Relaxed structures: MgAg2Cu

Films of MgAg2Cu with (100) faces were cut to different thicknesses. Each has the bulk's composition, and bare surfaces. Indices refer to the conventional cell of the ordered crystal (I4/mmm). On the tetragonal axes of the simpler crystal in which Mg and Cu aren't told apart, (100) is of the type {110}. The in-plane lattice was held at the bulk's, and all atoms relaxed.

MgAg2Cu (I4/mmm), relaxed in PBEsol:
{"group": "I4/mmm", "cell": {"a": 4.016, "c": 7.746}, "sites": [["Ag", "4d", 0, 0.5, 0.25], ["Cu", "2b", 0, 0, 0.5], ["Mg", "2a", 0, 0, 0]]}

MgAg2Cu (I4/mmm), relaxed in r2SCAN+D3(BJ):
{"group": "I4/mmm", "cell": {"a": 4.018, "c": 7.711}, "sites": [["Ag", "4d", 0, 0.5, 0.25], ["Cu", "2b", 0, 0, 0.5], ["Mg", "2a", 0, 0, 0]]}

The (100) surface of MgAg2Cu (I4/mmm), 4.0 Å film, relaxed in r2SCAN:
8
Lattice="7.7913 0 0 0 4.0495 0 0 0 15.0041" pbc="T T F"
Mg 3.896 2.025 6.126
Ag 1.59 0 6.522
Ag 6.201 0 6.522
Cu 0 2.025 7.161
Cu 3.896 0 7.843
Ag 2.306 2.025 8.483
Ag 5.486 2.025 8.483
Mg 0 0 8.878

The (100) surface of MgAg2Cu (I4/mmm), 4.0 Å film, relaxed in PBEsol:
8
Lattice="7.7466 0 0 0 4.0156 0 0 0 15.0041" pbc="T T F"
Mg 3.873 2.008 6.155
Ag 1.603 0 6.534
Ag 6.143 0 6.534
Cu 0 2.008 7.097
Cu 3.873 0 7.907
Ag 2.27 2.008 8.47
Ag 5.476 2.008 8.47
Mg 0 0 8.849

The (100) surface of MgAg2Cu (I4/mmm), 4.0 Å film, relaxed in r2SCAN+D3(BJ):
8
Lattice="7.7169 0 0 0 4.016 0 0 0 15.0041" pbc="T T F"
Mg 3.858 2.008 6.118
Ag 1.582 0 6.498
Ag 6.135 0 6.498
Cu 0 2.008 7.148
Cu 3.858 0 7.856
Ag 2.276 2.008 8.507
Ag 5.441 2.008 8.507
Mg 0 0 8.886

The (100) surface of MgAg2Cu (I4/mmm), 6.0 Å film, relaxed in r2SCAN:
12
Lattice="7.7913 0 0 0 4.0495 0 0 0 17.0083" pbc="T T F"
Mg 3.896 2.025 6.413
Ag 1.849 0 6.502
Ag 5.942 0 6.502
Cu 0 2.025 6.68
Mg 0 0 8.504
Cu 3.896 0 8.504
Ag 2.03 2.025 8.504
Ag 5.761 2.025 8.504
Cu 0 2.025 10.328
Ag 1.849 0 10.506
Ag 5.942 0 10.506
Mg 3.896 2.025 10.596

The (100) surface of MgAg2Cu (I4/mmm), 6.0 Å film, relaxed in PBEsol:
12
Lattice="7.7466 0 0 0 4.0156 0 0 0 17.0083" pbc="T T F"
Mg 3.873 2.008 6.417
Ag 1.841 0 6.525
Ag 5.905 0 6.525
Cu 0 2.008 6.682
Mg 0 0 8.504
Cu 3.873 0 8.504
Ag 2.02 2.008 8.504
Ag 5.726 2.008 8.504
Cu 0 2.008 10.326
Ag 1.841 0 10.483
Ag 5.905 0 10.483
Mg 3.873 2.008 10.592

The (100) surface of MgAg2Cu (I4/mmm), 6.0 Å film, relaxed in r2SCAN+D3(BJ):
12
Lattice="7.7169 0 0 0 4.016 0 0 0 17.0083" pbc="T T F"
Mg 3.858 2.008 6.402
Ag 1.828 0 6.491
Ag 5.889 0 6.491
Cu 0 2.008 6.671
Mg 0 0 8.504
Cu 3.858 0 8.504
Ag 2.016 2.008 8.504
Ag 5.701 2.008 8.504
Cu 0 2.008 10.337
Ag 1.828 0 10.518
Ag 5.889 0 10.518
Mg 3.858 2.008 10.607

The (100) surface of MgAg2Cu (I4/mmm), 8.0 Å film, relaxed in r2SCAN:
16
Lattice="7.7913 0 0 0 4.0495 0 0 0 19.0124" pbc="T T F"
Mg 3.896 2.025 6.41
Ag 1.816 0 6.49
Ag 5.975 0 6.49
Cu 0 2.025 6.639
Cu 3.896 0 8.377
Ag 1.966 2.025 8.485
Ag 5.826 2.025 8.485
Mg 0 0 8.579
Mg 3.896 2.025 10.434
Ag 1.93 0 10.528
Ag 5.861 0 10.528
Cu 0 2.025 10.636
Cu 3.896 0 12.373
Ag 2.079 2.025 12.522
Ag 5.712 2.025 12.522
Mg 0 0 12.603

The (100) surface of MgAg2Cu (I4/mmm), 8.0 Å film, relaxed in PBEsol:
16
Lattice="7.7466 0 0 0 4.0156 0 0 0 19.0124" pbc="T T F"
Mg 3.873 2.008 6.415
Ag 1.807 0 6.518
Ag 5.94 0 6.518
Cu 0 2.008 6.647
Cu 3.873 0 8.387
Ag 1.958 2.008 8.493
Ag 5.788 2.008 8.493
Mg 0 0 8.58
Mg 3.873 2.008 10.433
Ag 1.915 0 10.519
Ag 5.832 0 10.519
Cu 0 2.008 10.626
Cu 3.873 0 12.365
Ag 2.066 2.008 12.495
Ag 5.68 2.008 12.495
Mg 0 0 12.597

The (100) surface of MgAg2Cu (I4/mmm), 8.0 Å film, relaxed in r2SCAN+D3(BJ):
16
Lattice="7.7169 0 0 0 4.016 0 0 0 19.0124" pbc="T T F"
Mg 3.858 2.008 6.398
Ag 1.802 0 6.484
Ag 5.915 0 6.484
Cu 0 2.008 6.633
Cu 3.858 0 8.388
Ag 1.953 2.008 8.487
Ag 5.764 2.008 8.487
Mg 0 0 8.572
Mg 3.858 2.008 10.44
Ag 1.906 0 10.525
Ag 5.811 0 10.525
Cu 0 2.008 10.624
Cu 3.858 0 12.379
Ag 2.057 2.008 12.529
Ag 5.66 2.008 12.529
Mg 0 0 12.614

The (100) surface of MgAg2Cu (I4/mmm), 10.0 Å film, relaxed in r2SCAN:
20
Lattice="7.7913 0 0 0 4.0495 0 0 0 21.0165" pbc="T T F"
Mg 3.896 2.025 6.369
Ag 1.815 0 6.483
Ag 5.976 0 6.483
Cu 0 2.025 6.681
Cu 3.896 0 8.359
Ag 2.001 2.025 8.474
Ag 5.79 2.025 8.474
Mg 0 0 8.577
Ag 2.005 0 10.508
Ag 5.786 0 10.508
Cu 0 2.025 10.508
Mg 3.896 2.025 10.508
Mg 0 0 12.44
Ag 2.001 2.025 12.542
Ag 5.79 2.025 12.542
Cu 3.896 0 12.657
Cu 0 2.025 14.336
Ag 1.815 0 14.533
Ag 5.976 0 14.533
Mg 3.896 2.025 14.647

The (100) surface of MgAg2Cu (I4/mmm), 10.0 Å film, relaxed in PBEsol:
20
Lattice="7.7466 0 0 0 4.0156 0 0 0 21.0165" pbc="T T F"
Mg 3.873 2.008 6.387
Ag 1.805 0 6.519
Ag 5.942 0 6.519
Cu 0 2.008 6.691
Cu 3.873 0 8.376
Ag 1.989 2.008 8.492
Ag 5.757 2.008 8.492
Mg 0 0 8.59
Ag 1.993 0 10.508
Ag 5.753 0 10.508
Cu 0 2.008 10.508
Mg 3.873 2.008 10.508
Mg 0 0 12.427
Ag 1.989 2.008 12.525
Ag 5.757 2.008 12.525
Cu 3.873 0 12.64
Cu 0 2.008 14.326
Ag 1.805 0 14.497
Ag 5.942 0 14.497
Mg 3.873 2.008 14.63

The (100) surface of MgAg2Cu (I4/mmm), 10.0 Å film, relaxed in r2SCAN+D3(BJ):
20
Lattice="7.7169 0 0 0 4.016 0 0 0 21.0165" pbc="T T F"
Mg 3.858 2.008 6.367
Ag 1.799 0 6.483
Ag 5.918 0 6.483
Cu 0 2.008 6.678
Cu 3.858 0 8.372
Ag 1.984 2.008 8.483
Ag 5.732 2.008 8.483
Mg 0 0 8.579
Ag 1.982 0 10.508
Ag 5.735 0 10.508
Cu 0 2.008 10.508
Mg 3.858 2.008 10.508
Mg 0 0 12.437
Ag 1.984 2.008 12.534
Ag 5.732 2.008 12.534
Cu 3.858 0 12.644
Cu 0 2.008 14.338
Ag 1.799 0 14.534
Ag 5.918 0 14.534
Mg 3.858 2.008 14.65
